Relaxed structures: Mg2Cd2SeTe3

In Mg2Cd2SeTe3, a fraction x of the Cd atoms was replaced by Hg. Every composition used one cell of 8 atoms with 2 of these sites, and the atoms and the lattice relaxed.

Mg2Cd2SeTe3 (Pm), relaxed in PBEsol (GPAW):
{"group": "Pm", "cell": {"a": 7.318, "b": 4.495, "c": 7.751, "beta": 90.09}, "sites": [["Cd", "1a", 0.0208, 0, 0.17], ["Cd", "1a", 0.493, 0, 0.8458], ["Mg", "1b", 0.4882, 0.5, 0.3151], ["Mg", "1b", 0.9948, 0.5, 0.6667], ["Se", "1a", 0.3826, 0, 0.1726], ["Te", "1a", 0.8753, 0, 0.8377], ["Te", "1b", 0.3738, 0.5, 0.662], ["Te", "1b", 0.8715, 0.5, 0.33]]}

Mg2Cd2SeTe3 (Pm), relaxed in vdW-DF3-opt2 (Quantum ESPRESSO):
{"group": "Pm", "cell": {"a": 7.405, "b": 4.527, "c": 7.808, "beta": 90.15}, "sites": [["Cd", "1a", 0.0221, 0, 0.1703], ["Cd", "1a", 0.4934, 0, 0.846], ["Mg", "1b", 0.4891, 0.5, 0.3156], ["Mg", "1b", 0.9948, 0.5, 0.6663], ["Se", "1a", 0.3844, 0, 0.1751], ["Te", "1a", 0.8766, 0, 0.8355], ["Te", "1b", 0.3706, 0.5, 0.6596], ["Te", "1b", 0.869, 0.5, 0.3318]]}

Mg2Cd2SeTe3 (Pm), relaxed in LAK (VASP):
{"group": "Pm", "cell": {"a": 7.508, "b": 4.574, "c": 7.924, "beta": 90.13}, "sites": [["Cd", "1a", 0.0231, 0, 0.1699], ["Cd", "1a", 0.4924, 0, 0.8454], ["Mg", "1b", 0.4901, 0.5, 0.3166], ["Mg", "1b", 0.9938, 0.5, 0.6656], ["Se", "1a", 0.387, 0, 0.1771], ["Te", "1a", 0.8779, 0, 0.834], ["Te", "1b", 0.3675, 0.5, 0.6574], ["Te", "1b", 0.8682, 0.5, 0.334]]}

Mg2Cd2SeTe3 (Pm), relaxed in HSE06 (VASP):
{"group": "Pm", "cell": {"a": 7.384, "b": 4.52, "c": 7.828, "beta": 90.15}, "sites": [["Cd", "1a", 0.0209, 0, 0.1703], ["Cd", "1a", 0.4931, 0, 0.8456], ["Mg", "1b", 0.4886, 0.5, 0.3161], ["Mg", "1b", 0.9948, 0.5, 0.6661], ["Se", "1a", 0.3843, 0, 0.1742], ["Te", "1a", 0.8773, 0, 0.8357], ["Te", "1b", 0.3713, 0.5, 0.6594], ["Te", "1b", 0.8696, 0.5, 0.3325]]}

Mg2Cd2SeTe3 (Pm), relaxed in BLYP+D3 (SIESTA):
{"group": "Pm", "cell": {"a": 7.384, "b": 4.538, "c": 7.835, "beta": 90.21}, "sites": [["Cd", "1a", 0.0219, 0, 0.1697], ["Cd", "1a", 0.4925, 0, 0.8467], ["Mg", "1b", 0.4887, 0.5, 0.3169], ["Mg", "1b", 0.9932, 0.5, 0.6651], ["Se", "1a", 0.3873, 0, 0.1779], ["Te", "1a", 0.8793, 0, 0.8332], ["Te", "1b", 0.3693, 0.5, 0.6579], ["Te", "1b", 0.8678, 0.5, 0.3325]]}

Mg2CdHgSeTe3 (Pm), relaxed in PBEsol (GPAW):
{"group": "Pm", "cell": {"a": 7.339, "b": 4.508, "c": 7.751, "beta": 90.1}, "sites": [["Cd", "1a", 0.4932, 0, 0.845], ["Hg", "1a", 0.018, 0, 0.1707], ["Mg", "1b", 0.4867, 0.5, 0.3139], ["Mg", "1b", 0.9979, 0.5, 0.6686], ["Se", "1a", 0.3847, 0, 0.1717], ["Te", "1a", 0.8747, 0, 0.8354], ["Te", "1b", 0.375, 0.5, 0.6616], ["Te", "1b", 0.8697, 0.5, 0.3332]]}

Mg2CdHgSeTe3 (Pm), relaxed in vdW-DF3-opt2 (Quantum ESPRESSO):
{"group": "Pm", "cell": {"a": 7.425, "b": 4.54, "c": 7.802, "beta": 90.19}, "sites": [["Cd", "1a", 0.4934, 0, 0.8451], ["Hg", "1a", 0.0205, 0, 0.171], ["Mg", "1b", 0.4874, 0.5, 0.3146], ["Mg", "1b", 0.9974, 0.5, 0.6679], ["Se", "1a", 0.3867, 0, 0.1742], ["Te", "1a", 0.8759, 0, 0.8332], ["Te", "1b", 0.3715, 0.5, 0.6593], ["Te", "1b", 0.8671, 0.5, 0.3345]]}

Mg2CdHgSeTe3 (Pm), relaxed in BLYP+D3 (SIESTA):
{"group": "Pm", "cell": {"a": 7.416, "b": 4.553, "c": 7.821, "beta": 90.32}, "sites": [["Cd", "1a", 0.4933, 0, 0.8437], ["Hg", "1a", 0.0251, 0, 0.1726], ["Mg", "1b", 0.4862, 0.5, 0.3171], ["Mg", "1b", 0.9928, 0.5, 0.6661], ["Se", "1a", 0.393, 0, 0.1766], ["Te", "1a", 0.8783, 0, 0.8317], ["Te", "1b", 0.3671, 0.5, 0.6578], ["Te", "1b", 0.8643, 0.5, 0.3345]]}

Mg2Hg2SeTe3 (Pm), relaxed in r2SCAN (VASP):
{"group": "Pm", "cell": {"a": 7.42, "b": 4.538, "c": 7.805, "beta": 90.14}, "sites": [["Hg", "1a", 0.0204, 0, 0.1757], ["Hg", "1a", 0.4974, 0, 0.8395], ["Mg", "1b", 0.4865, 0.5, 0.3116], ["Mg", "1b", 0.9951, 0.5, 0.669], ["Se", "1a", 0.3853, 0, 0.174], ["Te", "1a", 0.8794, 0, 0.8373], ["Te", "1b", 0.3695, 0.5, 0.6573], ["Te", "1b", 0.8664, 0.5, 0.3356]]}

Mg2Hg2SeTe3 (Pm), relaxed in PBEsol (GPAW):
{"group": "Pm", "cell": {"a": 7.36, "b": 4.519, "c": 7.754, "beta": 90.07}, "sites": [["Hg", "1a", 0.0196, 0, 0.1754], ["Hg", "1a", 0.4966, 0, 0.8398], ["Mg", "1b", 0.4866, 0.5, 0.3114], ["Mg", "1b", 0.9952, 0.5, 0.6695], ["Se", "1a", 0.3839, 0, 0.1721], ["Te", "1a", 0.8781, 0, 0.8387], ["Te", "1b", 0.3718, 0.5, 0.6588], ["Te", "1b", 0.8683, 0.5, 0.3343]]}

Mg2Hg2SeTe3 (Pm), relaxed in vdW-DF3-opt2 (Quantum ESPRESSO):
{"group": "Pm", "cell": {"a": 7.444, "b": 4.549, "c": 7.803, "beta": 90.12}, "sites": [["Hg", "1a", 0.0227, 0, 0.1767], ["Hg", "1a", 0.4972, 0, 0.8392], ["Mg", "1b", 0.487, 0.5, 0.3114], ["Mg", "1b", 0.9943, 0.5, 0.6692], ["Se", "1a", 0.3861, 0, 0.1741], ["Te", "1a", 0.8794, 0, 0.8374], ["Te", "1b", 0.3679, 0.5, 0.656], ["Te", "1b", 0.8653, 0.5, 0.3359]]}

Mg2Hg2SeTe3 (Pm), relaxed in LAK (VASP):
{"group": "Pm", "cell": {"a": 7.543, "b": 4.593, "c": 7.928, "beta": 90.12}, "sites": [["Hg", "1a", 0.0203, 0, 0.1804], ["Hg", "1a", 0.5001, 0, 0.8327], ["Mg", "1b", 0.4864, 0.5, 0.3101], ["Mg", "1b", 0.9939, 0.5, 0.6703], ["Se", "1a", 0.3878, 0, 0.1751], ["Te", "1a", 0.8819, 0, 0.8381], ["Te", "1b", 0.3657, 0.5, 0.6534], ["Te", "1b", 0.8639, 0.5, 0.34]]}

Mg2Hg2SeTe3 (Pm), relaxed in HSE06 (VASP):
{"group": "Pm", "cell": {"a": 7.405, "b": 4.532, "c": 7.812, "beta": 90.12}, "sites": [["Hg", "1a", 0.0194, 0, 0.1744], ["Hg", "1a", 0.4965, 0, 0.8404], ["Mg", "1b", 0.487, 0.5, 0.3126], ["Mg", "1b", 0.9953, 0.5, 0.6687], ["Se", "1a", 0.3844, 0, 0.1732], ["Te", "1a", 0.8787, 0, 0.8373], ["Te", "1b", 0.3707, 0.5, 0.6585], ["Te", "1b", 0.8681, 0.5, 0.3349]]}

Mg2Hg2SeTe3 (Pm), relaxed in BLYP+D3 (SIESTA):
{"group": "Pm", "cell": {"a": 7.441, "b": 4.565, "c": 7.822, "beta": 90.21}, "sites": [["Hg", "1a", 0.0263, 0, 0.1785], ["Hg", "1a", 0.4964, 0, 0.8389], ["Mg", "1b", 0.4858, 0.5, 0.3131], ["Mg", "1b", 0.991, 0.5, 0.667], ["Se", "1a", 0.3917, 0, 0.1776], ["Te", "1a", 0.8827, 0, 0.8355], ["Te", "1b", 0.3642, 0.5, 0.6535], ["Te", "1b", 0.8619, 0.5, 0.3359]]}
